Relaxed structures: Sb4S3Te3

Biaxial strain was applied to Sb4S3Te3 in the (100) plane. Positive strain is tensile. Indices refer to the conventional cell of the ordered crystal (C2/m). The atoms and the rest of the lattice relaxed, so that the only stress is the imposed one.

Sb4S3Te3 (C2/m), -1.5% biaxial strain in the (100) plane, relaxed in PBE+D3(BJ) (VASP):
{"group": "C2/m", "cell": {"a": 20.42, "b": 4.011, "c": 6.802, "beta": 94.07}, "sites": [["S", "2a", 0, 0, 0], ["S", "4i", 0.1569, 0, 0.3544], ["Sb", "4i", 0.0894, 0.5, 0.167], ["Sb", "4i", 0.1006, 0, 0.6832], ["Te", "2d", 0, 0.5, 0.5], ["Te", "4i", 0.193, 0.5, 0.8643]]}

Sb4S3Te3 (C2/m), -0.75% biaxial strain in the (100) plane, relaxed in PBE+D3(BJ) (VASP):
{"group": "C2/m", "cell": {"a": 20.278, "b": 4.041, "c": 6.854, "beta": 94.28}, "sites": [["S", "2a", 0, 0, 0], ["S", "4i", 0.1571, 0, 0.3558], ["Sb", "4i", 0.0895, 0.5, 0.1685], ["Sb", "4i", 0.1006, 0, 0.6829], ["Te", "2d", 0, 0.5, 0.5], ["Te", "4i", 0.1928, 0.5, 0.8657]]}

Sb4S3Te3 (C2/m), +0.75% biaxial strain in the (100) plane, relaxed in PBE+D3(BJ) (VASP):
{"group": "C2/m", "cell": {"a": 19.996, "b": 4.103, "c": 6.957, "beta": 94.63}, "sites": [["S", "2a", 0, 0, 0], ["S", "4i", 0.1574, 0, 0.3579], ["Sb", "4i", 0.0897, 0.5, 0.1711], ["Sb", "4i", 0.1008, 0, 0.6819], ["Te", "2d", 0, 0.5, 0.5], ["Te", "4i", 0.1925, 0.5, 0.8678]]}

Sb4S3Te3 (C2/m), +1.5% biaxial strain in the (100) plane, relaxed in PBE+D3(BJ) (VASP):
{"group": "C2/m", "cell": {"a": 19.844, "b": 4.133, "c": 7.009, "beta": 94.83}, "sites": [["S", "2a", 0, 0, 0], ["S", "4i", 0.1577, 0, 0.3591], ["Sb", "4i", 0.0899, 0.5, 0.1722], ["Sb", "4i", 0.101, 0, 0.6814], ["Te", "2d", 0, 0.5, 0.5], ["Te", "4i", 0.1925, 0.5, 0.869]]}

Sb4S3Te3 (C2/m), +1.5% biaxial strain in the (100) plane, other dimensions held, relaxed in PBE+D3(BJ) (VASP):
{"group": "C2/m", "cell": {"a": 20.138, "b": 4.133, "c": 7.009, "beta": 94.53}, "sites": [["S", "2a", 0, 0, 0], ["S", "4i", 0.1557, 0, 0.3561], ["Sb", "4i", 0.0887, 0.5, 0.1706], ["Sb", "4i", 0.1004, 0, 0.68], ["Te", "2d", 0, 0.5, 0.5], ["Te", "4i", 0.1907, 0.5, 0.8673]]}
